Relaxed structures: Y2Mn2S7

In Y2Mn2S7, the spins of the Mn atoms were started parallel, alternating in sign from one plane of Mn to the next, or absent. The atoms, the lattice and the sizes of the moments relaxed in each state.

Y2Mn2S7 (Fd-3m), spins ferromagnetic, relaxed in PBEsol (VASP):
{"group": "Fd-3m", "origin": 2, "cell": {"a": 11.922}, "sites": [["Mn", "16c", 0, 0, 0], ["S", "8b", 0.125, 0.125, 0.625], ["S", "48f", 0.0811, 0.375, 0.375], ["Y", "16d", 0, 0, 0.5]]}

Y2Mn2S7 (Fd-3m), spins ferromagnetic, relaxed in PBE+U (Quantum ESPRESSO):
{"group": "Fd-3m", "origin": 2, "cell": {"a": 12.306}, "sites": [["Mn", "16c", 0, 0, 0], ["S", "8b", 0.125, 0.125, 0.625], ["S", "48f", 0.0898, 0.375, 0.375], ["Y", "16d", 0, 0, 0.5]]}

Y2Mn2S7 (started in Fd-3m), spins alternating (001) planes, relaxed in PBEsol (VASP):
{"group": "I4_1/amd", "origin": 2, "cell": {"a": 8.437, "c": 11.881}, "sites": [["Mn", "8d", 0, 0, 0.5], ["S", "4a", 0, 0.25, 0.875], ["S", "8e", 0, 0.25, 0.1693], ["S", "16g", 0.2061, 0.0439, 0.375], ["Y", "8c", 0, 0, 0]]}

Y2Mn2S7 (Fd-3m), no spin, relaxed in PBEsol (VASP):
{"group": "Fd-3m", "origin": 2, "cell": {"a": 11.76}, "sites": [["Mn", "16c", 0, 0, 0], ["S", "8b", 0.125, 0.125, 0.625], ["S", "48f", 0.0759, 0.375, 0.375], ["Y", "16d", 0, 0, 0.5]]}

Y2Mn2S7 (Fd-3m), no spin, relaxed in PBE+U (Quantum ESPRESSO):
{"group": "Fd-3m", "origin": 2, "cell": {"a": 11.936}, "sites": [["Mn", "16c", 0, 0, 0], ["S", "8b", 0.125, 0.125, 0.625], ["S", "48f", 0.0756, 0.375, 0.375], ["Y", "16d", 0, 0, 0.5]]}
